Relaxed structures: SrBi2O6

In SrBi2O6, one O atom in 18 was replaced by P, S or Se. All runs used one cell of 27 atoms, in which the atoms and the lattice relaxed.

SrBi2O6 (P-31m), relaxed in r2SCAN+D3(BJ):
{"group": "P-31m", "cell": {"a": 5.561, "c": 5.315}, "sites": [["Bi", "2d", "1/3", "2/3", 0.5], ["O", "6k", 0, 0.3706, 0.2811], ["Sr", "1a", 0, 0, 0]]}

P substituting for O in SrBi2O6 (P-31m), 1 in 18, relaxed in r2SCAN:
27
Lattice="-6.2301 0 -5.892 2.4294 4.9442 -5.1777 2.4294 -4.9442 -5.1777" pbc="T T T"
O -3.044 -3.061 -12.491
O -3.044 3.061 -12.491
O 2.137 0 -12.132
Sr -0.35 0 -10.671
Sr 4.115 0 -10.697
O -1.702 -1.588 -9.28
O -4.3 0 -9.302
O -1.702 1.588 -9.28
O 1.743 0 -9.159
Bi -3.605 -1.788 -8.401
Bi -3.605 1.788 -8.401
Bi -0.656 -3.236 -8.27
Bi -0.656 3.236 -8.27
Bi 2.194 -1.65 -7.851
Bi 2.194 1.65 -7.851
O -2.561 -3.119 -7.176
O -2.561 3.119 -7.176
O 0.3 -1.928 -6.928
O 0.3 1.928 -6.928
O 2.455 0 -6.536
O -2.803 0 -6.222
Sr 0.043 0 -5.263
P -3.872 0 -5.13
O -1.068 -1.879 -3.967
O -1.068 1.879 -3.967
O 1.645 -3.2 -3.689
O 1.645 3.2 -3.689

P substituting for O in SrBi2O6 (P-31m), 1 in 18, relaxed in PBEsol:
27
Lattice="-6.2646 0 -5.8636 2.4191 4.9256 -5.1276 2.4191 -4.9256 -5.1276" pbc="T T T"
O -3.096 -3.069 -12.373
O -3.096 3.069 -12.373
O 2.098 0 -12.018
Sr -0.354 0 -10.566
Sr 4.07 0 -10.597
O -4.318 0 -9.262
O -1.728 -1.572 -9.214
O -1.728 1.572 -9.214
O 1.749 0 -9.105
Bi -3.632 -1.773 -8.316
Bi -3.632 1.773 -8.316
Bi -0.679 -3.222 -8.217
Bi -0.679 3.222 -8.217
Bi 2.183 -1.654 -7.778
Bi 2.183 1.654 -7.778
O -2.581 -3.12 -7.105
O -2.581 3.12 -7.105
O 0.281 -1.915 -6.859
O 0.281 1.915 -6.859
O 2.433 0 -6.455
O -2.979 0 -6.283
Sr 0.098 0 -5.19
P -3.98 0 -5.109
O -1.078 -1.853 -3.956
O -1.078 1.853 -3.956
O 1.65 -3.179 -3.66
O 1.65 3.179 -3.66

P substituting for O in SrBi2O6 (P-31m), 1 in 18, relaxed in r2SCAN+D3(BJ):
27
Lattice="-6.1924 0 -5.795 2.4387 4.9355 -5.1178 2.4387 -4.9355 -5.1178" pbc="T T T"
O -2.983 -3.062 -12.289
O -2.983 3.062 -12.289
O 2.167 0 -11.996
Sr 4.134 0 -10.569
Sr -0.315 0 -10.537
O -1.671 -1.571 -9.161
O -4.273 0 -9.174
O -1.671 1.571 -9.161
O 1.768 0 -9.045
Bi -3.562 -1.771 -8.265
Bi -3.562 1.771 -8.265
Bi -0.628 -3.228 -8.181
Bi -0.628 3.228 -8.181
Bi 2.22 -1.648 -7.741
Bi 2.22 1.648 -7.741
O -2.513 -3.106 -7.061
O -2.513 3.106 -7.061
O 0.327 -1.931 -6.827
O 0.327 1.931 -6.827
O 2.49 0 -6.428
O -2.824 0 -6.194
Sr 0.056 0 -5.197
P -3.877 0 -5.074
O -1.055 -1.876 -3.923
O -1.055 1.876 -3.923
O 1.653 -3.189 -3.643
O 1.653 3.189 -3.643

S substituting for O in SrBi2O6 (P-31m), 1 in 18, relaxed in r2SCAN:
27
Lattice="-5.7395 0 -5.6123 2.6529 4.88 -5.3858 2.6529 -4.88 -5.3858" pbc="T T T"
O -2.14 -3.1 -12.501
O -2.14 3.1 -12.501
O 2.946 0 -12.412
Sr -0.147 0 -10.918
Sr 4.868 0 -10.902
O -1.211 -1.694 -9.369
O -3.813 0 -9.444
O -1.211 1.694 -9.369
O 1.625 -2.992 -9.246
O 1.979 0 -9.241
O 1.625 2.992 -9.246
Bi -3.023 -1.594 -8.291
Bi -3.023 1.594 -8.291
Bi -0.214 -3.162 -8.198
Bi -0.214 3.162 -8.198
Bi 2.627 -1.613 -8.019
Bi 2.627 1.613 -8.019
O -2.242 0 -7.169
O -2.002 -3.009 -7.083
O -2.002 3.009 -7.083
O 0.813 -1.834 -6.921
O 0.813 1.834 -6.921
O 3.321 0 -6.832
Sr -0.208 0 -5.416
S -3.45 0 -4.564
O 1.733 -3.082 -3.803
O 1.733 3.082 -3.803

S substituting for O in SrBi2O6 (P-31m), 1 in 18, relaxed in PBEsol:
27
Lattice="-5.739 0 -5.5741 2.658 4.8768 -5.3546 2.658 -4.8768 -5.3546" pbc="T T T"
O -2.133 -3.101 -12.407
O -2.133 3.101 -12.407
O 2.965 0 -12.313
Sr -0.149 0 -10.849
Sr 4.897 0 -10.84
O -3.813 0 -9.399
O -1.207 -1.69 -9.324
O -1.207 1.69 -9.324
O 1.632 -2.998 -9.206
O 1.972 0 -9.204
O 1.632 2.998 -9.206
Bi -3.022 -1.596 -8.239
Bi -3.022 1.596 -8.239
Bi -0.209 -3.164 -8.145
Bi -0.209 3.164 -8.145
Bi 2.63 -1.612 -7.976
Bi 2.63 1.612 -7.976
O -2.249 0 -7.094
O -2.005 -3.02 -7.027
O -2.005 3.02 -7.027
O 0.814 -1.827 -6.866
O 0.814 1.827 -6.866
O 3.33 0 -6.778
Sr -0.197 0 -5.377
S -3.413 0 -4.567
O 1.736 -3.088 -3.798
O 1.736 3.088 -3.798

S substituting for O in SrBi2O6 (P-31m), 1 in 18, relaxed in r2SCAN+D3(BJ):
27
Lattice="-5.7227 0 -5.5547 2.6475 4.8713 -5.333 2.6475 -4.8713 -5.333" pbc="T T T"
O -2.128 -3.101 -12.364
O -2.128 3.101 -12.364
O 2.925 0 -12.278
Sr -0.125 0 -10.811
Sr 4.855 0 -10.8
O -3.809 0 -9.362
O -1.206 -1.693 -9.294
O -1.206 1.693 -9.294
O 1.625 -2.985 -9.159
O 1.625 2.985 -9.159
O 1.972 0 -9.147
Bi -3.013 -1.59 -8.215
Bi -3.013 1.59 -8.215
Bi -0.213 -3.156 -8.12
Bi -0.213 3.156 -8.12
Bi 2.623 -1.61 -7.929
Bi 2.623 1.61 -7.929
O -2.22 0 -7.104
O -1.995 -2.996 -7.003
O -1.995 2.996 -7.003
O 0.813 -1.835 -6.837
O 0.813 1.835 -6.837
O 3.324 0 -6.747
Sr -0.212 0 -5.364
S -3.443 0 -4.533
O 1.728 -3.08 -3.772
O 1.728 3.08 -3.772

S substituting for O in SrBi2O6 (P-31m), 1 in 18, relaxed in HSE06:
27
Lattice="-5.7192 0 -5.6429 2.641 4.85 -5.4125 2.641 -4.85 -5.4125" pbc="T T T"
O -2.135 -3.066 -12.589
O -2.135 3.066 -12.589
O 2.962 0 -12.498
Sr -0.19 0 -10.975
Sr 4.858 0 -10.954
O -3.78 0 -9.469
O -1.212 -1.688 -9.387
O -1.212 1.688 -9.387
O 1.611 -2.973 -9.278
O 1.971 0 -9.28
O 1.611 2.973 -9.278
Bi -3.013 -1.587 -8.325
Bi -3.013 1.587 -8.325
Bi -0.212 -3.144 -8.234
Bi -0.212 3.144 -8.234
Bi 2.612 -1.603 -8.076
Bi 2.612 1.603 -8.076
O -2.264 0 -7.202
O -1.993 -3 -7.139
O -1.993 3 -7.139
O 0.81 -1.818 -6.986
O 0.81 1.818 -6.986
O 3.29 0 -6.901
Sr -0.197 0 -5.44
S -3.439 0 -4.549
O 1.725 -3.056 -3.807
O 1.725 3.056 -3.807

Se substituting for O in SrBi2O6 (P-31m), 1 in 18, relaxed in r2SCAN:
27
Lattice="-5.7999 0 -5.7046 2.6146 4.8882 -5.4053 2.6146 -4.8882 -5.4053" pbc="T T T"
O -2.268 -3.11 -12.625
O -2.268 3.11 -12.625
O 2.795 0 -12.475
Sr -0.209 0 -11.002
Sr 4.698 0 -10.958
O -3.889 0 -9.546
O -1.273 -1.672 -9.436
O -1.273 1.672 -9.436
O 1.578 -2.99 -9.284
O 1.955 0 -9.297
O 1.578 2.99 -9.284
Bi -3.101 -1.595 -8.389
Bi -3.101 1.595 -8.389
Bi -0.285 -3.151 -8.251
Bi -0.285 3.151 -8.251
Bi 2.572 -1.617 -8.055
Bi 2.572 1.617 -8.055
O -2.339 0 -7.256
O -2.092 -2.997 -7.156
O -2.092 2.997 -7.156
O 0.743 -1.838 -6.967
O 0.743 1.838 -6.967
O 3.238 0 -6.854
Sr -0.183 0 -5.428
Se -3.46 0 -4.745
O 1.726 -3.088 -3.81
O 1.726 3.088 -3.81

Se substituting for O in SrBi2O6 (P-31m), 1 in 18, relaxed in PBEsol (doubtful: the result may have an error that comes from the set-up or the analysis):
27
Lattice="-5.8263 0 -5.6884 2.6003 4.8865 -5.3633 2.6003 -4.8865 -5.3633" pbc="T T T"
O -2.327 -3.108 -12.542
O -2.327 3.108 -12.542
O 2.763 0 -12.357
Sr -0.236 0 -10.921
Sr 4.696 0 -10.884
O -3.915 0 -9.51
O -1.303 -1.658 -9.38
O -1.303 1.658 -9.38
O 1.922 0 -9.264
O 1.559 -2.998 -9.242
O 1.559 2.998 -9.242
Bi -3.14 -1.605 -8.344
Bi -3.14 1.605 -8.344
Bi -0.314 -3.159 -8.199
Bi -0.314 3.159 -8.199
Bi 2.539 -1.614 -8.009
Bi 2.539 1.614 -8.009
O -2.427 0 -7.154
O -2.139 -3.015 -7.107
O -2.139 3.015 -7.107
O 0.707 -1.832 -6.915
O 0.707 1.832 -6.915
O 3.191 0 -6.789
Sr -0.141 0 -5.367
Se -3.395 0 -4.798
O 1.723 -3.097 -3.801
O 1.723 3.097 -3.801

Se substituting for O in SrBi2O6 (P-31m), 1 in 18, relaxed in r2SCAN+D3(BJ):
27
Lattice="-5.7751 0 -5.636 2.6162 4.8796 -5.3533 2.6162 -4.8796 -5.3533" pbc="T T T"
O -2.235 -3.113 -12.478
O -2.235 3.113 -12.478
O 2.788 0 -12.337
Sr -0.168 0 -10.889
Sr 4.701 0 -10.856
O -3.877 0 -9.454
O -1.258 -1.671 -9.357
O -1.258 1.671 -9.357
O 1.589 -2.984 -9.195
O 1.953 0 -9.199
O 1.589 2.984 -9.195
Bi -3.079 -1.591 -8.305
Bi -3.079 1.591 -8.305
Bi -0.273 -3.144 -8.168
Bi -0.273 3.144 -8.168
Bi 2.58 -1.614 -7.964
Bi 2.58 1.614 -7.964
O -2.295 0 -7.186
O -2.071 -2.98 -7.067
O -2.071 2.98 -7.067
O 0.756 -1.84 -6.879
O 0.756 1.84 -6.879
O 3.259 0 -6.77
Sr -0.197 0 -5.382
Se -3.453 0 -4.704
O 1.725 -3.087 -3.78
O 1.725 3.087 -3.78

Se substituting for O in SrBi2O6 (P-31m), 1 in 18, relaxed in HSE06:
27
Lattice="-5.7845 0 -5.7411 2.6008 4.8572 -5.4329 2.6008 -4.8572 -5.4329" pbc="T T T"
O -2.27 -3.073 -12.719
O -2.27 3.073 -12.719
O 2.812 0 -12.567
Sr -0.274 0 -11.069
Sr 4.683 0 -11.009
O -3.862 0 -9.58
O -1.28 -1.668 -9.459
O -1.28 1.668 -9.459
O 1.563 -2.971 -9.318
O 1.947 0 -9.338
O 1.563 2.971 -9.318
Bi -3.097 -1.589 -8.427
Bi -3.097 1.589 -8.427
Bi -0.287 -3.133 -8.291
Bi -0.287 3.133 -8.291
Bi 2.554 -1.606 -8.113
Bi 2.554 1.606 -8.113
O -2.371 0 -7.298
O -2.087 -2.99 -7.218
O -2.087 2.99 -7.218
O 0.735 -1.822 -7.035
O 0.735 1.822 -7.035
O 3.201 0 -6.923
Sr -0.162 0 -5.445
Se -3.447 0 -4.737
O 1.717 -3.06 -3.815
O 1.717 3.06 -3.815
